Relaxed structures: LiTaCoAl

In LiTaCoAl, a fraction x of the Ta atoms was replaced by Nb. Every composition used one cell of 12 atoms with 3 of these sites, and the atoms and the lattice relaxed.

LiTaCoAl (F-43m), relaxed in HSE06:
{"group": "F-43m", "cell": {"a": 5.88}, "sites": [["Al", "4d", 0.25, 0.25, 0.75], ["Co", "4b", 0, 0, 0.5], ["Li", "4a", 0, 0, 0], ["Ta", "4c", 0.25, 0.25, 0.25]]}

LiTaCoAl (F-43m), relaxed in PBEsol:
{"group": "F-43m", "cell": {"a": 5.884}, "sites": [["Al", "4c", 0.25, 0.25, 0.25], ["Co", "4a", 0, 0, 0], ["Li", "4b", 0, 0, 0.5], ["Ta", "4d", 0.25, 0.25, 0.75]]}

LiTaCoAl (F-43m), relaxed in r2SCAN+rVV10:
{"group": "F-43m", "cell": {"a": 5.888}, "sites": [["Al", "4c", 0.25, 0.25, 0.25], ["Co", "4a", 0, 0, 0], ["Li", "4b", 0, 0, 0.5], ["Ta", "4d", 0.25, 0.25, 0.75]]}

Li3Ta2NbCo3Al3 (Imm2), relaxed in PBEsol:
{"group": "Imm2", "cell": {"a": 4.163, "b": 12.491, "c": 5.888}, "sites": [["Al", "2b", 0, 0.5, 0.7496], ["Al", "4d", 0, 0.1673, 0.7502], ["Co", "2a", 0, 0, 0.4992], ["Co", "4d", 0, 0.333, 0.5004], ["Li", "2a", 0, 0, 0.9978], ["Li", "4d", 0, 0.3338, 0.0011], ["Nb", "2b", 0, 0.5, 0.2498], ["Ta", "4d", 0, 0.1664, 0.25]]}

Li3Ta2NbCo3Al3 (Imm2), relaxed in r2SCAN:
{"group": "Imm2", "cell": {"a": 4.177, "b": 12.531, "c": 5.907}, "sites": [["Al", "2b", 0, 0.5, 0.2504], ["Al", "4d", 0, 0.1676, 0.2498], ["Co", "2a", 0, 0, 0.5009], ["Co", "4d", 0, 0.3329, 0.4995], ["Li", "2a", 0, 0, 0.0024], ["Li", "4d", 0, 0.3338, 0.9988], ["Nb", "2b", 0, 0.5, 0.7502], ["Ta", "4d", 0, 0.1663, 0.7499]]}

Li3Ta2NbCo3Al3 (Imm2), relaxed in r2SCAN+rVV10:
{"group": "Imm2", "cell": {"a": 4.167, "b": 12.504, "c": 5.894}, "sites": [["Al", "2b", 0, 0.5, 0.7496], ["Al", "4d", 0, 0.1676, 0.7502], ["Co", "2a", 0, 0, 0.4991], ["Co", "4d", 0, 0.3329, 0.5005], ["Li", "2a", 0, 0, 0.9976], ["Li", "4d", 0, 0.3338, 0.0012], ["Nb", "2b", 0, 0.5, 0.2498], ["Ta", "4d", 0, 0.1664, 0.2501]]}

Li3TaNb2Co3Al3 (Imm2), relaxed in PBEsol:
{"group": "Imm2", "cell": {"a": 4.166, "b": 12.498, "c": 5.892}, "sites": [["Al", "2a", 0, 0, 0.7504], ["Al", "4d", 0, 0.334, 0.7498], ["Co", "2b", 0, 0.5, 0.5008], ["Co", "4d", 0, 0.1663, 0.4996], ["Li", "2b", 0, 0.5, 0.0022], ["Li", "4d", 0, 0.1671, 0.9989], ["Nb", "4d", 0, 0.333, 0.2499], ["Ta", "2a", 0, 0, 0.2501]]}

Li3TaNb2Co3Al3 (Imm2), relaxed in r2SCAN:
{"group": "Imm2", "cell": {"a": 4.18, "b": 12.543, "c": 5.913}, "sites": [["Al", "2a", 0, 0, 0.7504], ["Al", "4d", 0, 0.3343, 0.7498], ["Co", "2b", 0, 0.5, 0.501], ["Co", "4d", 0, 0.1663, 0.4995], ["Li", "2b", 0, 0.5, 0.0024], ["Li", "4d", 0, 0.1671, 0.9988], ["Nb", "4d", 0, 0.333, 0.2499], ["Ta", "2a", 0, 0, 0.2501]]}

Li3TaNb2Co3Al3 (Imm2), relaxed in r2SCAN+rVV10:
{"group": "Imm2", "cell": {"a": 4.171, "b": 12.516, "c": 5.9}, "sites": [["Al", "2a", 0, 0, 0.7504], ["Al", "4d", 0, 0.3342, 0.7498], ["Co", "2b", 0, 0.5, 0.5009], ["Co", "4d", 0, 0.1663, 0.4996], ["Li", "2b", 0, 0.5, 0.0024], ["Li", "4d", 0, 0.1671, 0.9988], ["Nb", "4d", 0, 0.333, 0.2499], ["Ta", "2a", 0, 0, 0.2501]]}

LiNbCoAl (F-43m), relaxed in PBEsol:
{"group": "F-43m", "cell": {"a": 5.895}, "sites": [["Al", "4c", 0.25, 0.25, 0.25], ["Co", "4b", 0, 0, 0.5], ["Li", "4a", 0, 0, 0], ["Nb", "4d", 0.25, 0.25, 0.75]]}

LiNbCoAl (F-43m), relaxed in r2SCAN+rVV10:
{"group": "F-43m", "cell": {"a": 5.906}, "sites": [["Al", "4c", 0.25, 0.25, 0.25], ["Co", "4a", 0, 0, 0], ["Li", "4b", 0, 0, 0.5], ["Nb", "4d", 0.25, 0.25, 0.75]]}
